Relaxed structures: LuVO4

Biaxial strain was applied to LuVO4 in the (110) plane. Positive strain is tensile. The atoms and the rest of the lattice relaxed, so that the only stress is the imposed one.

LuVO4 (I41/a), -1% biaxial strain in the (110) plane, relaxed in r2SCAN:
{"group": "C2/c", "cell": {"a": 6.958, "b": 10.881, "c": 4.948, "beta": 134.19}, "sites": [["Lu", "4e", 0, 0.125, 0.75], ["O", "8f", 0.1493, 0.2934, 0.1438], ["O", "8f", 0.2442, 0.0431, 0.3417], ["V", "4e", 0, 0.3773, 0.25]]}

LuVO4 (I41/a), -1% biaxial strain in the (110) plane, relaxed in PBEsol:
{"group": "C2/c", "cell": {"a": 6.935, "b": 10.83, "c": 4.932, "beta": 134.15}, "sites": [["Lu", "4e", 0, 0.125, 0.75], ["O", "8f", 0.1495, 0.2929, 0.1434], ["O", "8f", 0.2434, 0.0426, 0.3399], ["V", "4e", 0, 0.3776, 0.25]]}

LuVO4 (I41/a), -0.5% biaxial strain in the (110) plane, relaxed in r2SCAN:
{"group": "C2/c", "cell": {"a": 6.993, "b": 10.936, "c": 4.959, "beta": 134.6}, "sites": [["Lu", "4e", 0, 0.125, 0.75], ["O", "8f", 0.1497, 0.2936, 0.144], ["O", "8f", 0.2441, 0.0435, 0.3428], ["V", "4e", 0, 0.3761, 0.25]]}

LuVO4 (I41/a), -0.5% biaxial strain in the (110) plane, relaxed in PBEsol:
{"group": "C2/c", "cell": {"a": 6.971, "b": 10.885, "c": 4.943, "beta": 134.58}, "sites": [["Lu", "4e", 0, 0.125, 0.75], ["O", "8f", 0.1501, 0.2931, 0.1436], ["O", "8f", 0.2433, 0.0429, 0.3413], ["V", "4e", 0, 0.3763, 0.25]]}

LuVO4 (I41/a), +0.5% biaxial strain in the (110) plane, relaxed in r2SCAN:
{"group": "C2/c", "cell": {"a": 6.996, "b": 11.046, "c": 4.961, "beta": 134.62}, "sites": [["Lu", "4e", 0, 0.3751, 0.25], ["O", "8f", 0.1494, 0.2058, 0.6433], ["O", "8f", 0.2438, 0.4559, 0.8432], ["V", "4e", 0, 0.124, 0.75]]}

LuVO4 (I41/a), +0.5% biaxial strain in the (110) plane, relaxed in PBEsol:
{"group": "C2/c", "cell": {"a": 6.972, "b": 10.994, "c": 4.944, "beta": 134.6}, "sites": [["Lu", "4e", 0, 0.1249, 0.25], ["O", "8f", 0.1496, 0.2937, 0.6428], ["O", "8f", 0.2429, 0.0435, 0.8417], ["V", "4e", 0, 0.3762, 0.75]]}

LuVO4 (I41/a), +1% biaxial strain in the (110) plane, relaxed in r2SCAN:
{"group": "C2/c", "cell": {"a": 6.965, "b": 11.101, "c": 4.954, "beta": 134.24}, "sites": [["Lu", "4e", 0, 0.3752, 0.25], ["O", "8f", 0.1488, 0.2054, 0.6426], ["O", "8f", 0.2437, 0.4557, 0.8427], ["V", "4e", 0, 0.123, 0.75]]}

LuVO4 (I41/a), +1% biaxial strain in the (110) plane, relaxed in PBEsol:
{"group": "C2/c", "cell": {"a": 6.939, "b": 11.049, "c": 4.935, "beta": 134.2}, "sites": [["Lu", "4e", 0, 0.3751, 0.25], ["O", "8f", 0.1488, 0.2059, 0.6419], ["O", "8f", 0.2427, 0.4562, 0.841], ["V", "4e", 0, 0.1228, 0.75]]}

LuVO4 (I41/a), +1% biaxial strain in the (110) plane, other dimensions held, relaxed in r2SCAN:
{"group": "C2/c", "cell": {"a": 7.028, "b": 11.101, "c": 4.995, "beta": 134.71}, "sites": [["Lu", "4e", 0, 0.1251, 0.25], ["O", "8f", 0.1493, 0.2945, 0.1554], ["O", "8f", 0.2441, 0.0447, 0.1428], ["V", "4e", 0, 0.3742, 0.75]]}

LuVO4 (I41/a), +1% biaxial strain in the (110) plane, other dimensions held, relaxed in PBEsol:
{"group": "C2/c", "cell": {"a": 7.006, "b": 11.049, "c": 4.979, "beta": 134.71}, "sites": [["Lu", "4e", 0, 0.1251, 0.25], ["O", "8f", 0.1497, 0.294, 0.1568], ["O", "8f", 0.2433, 0.0442, 0.1422], ["V", "4e", 0, 0.3741, 0.75]]}
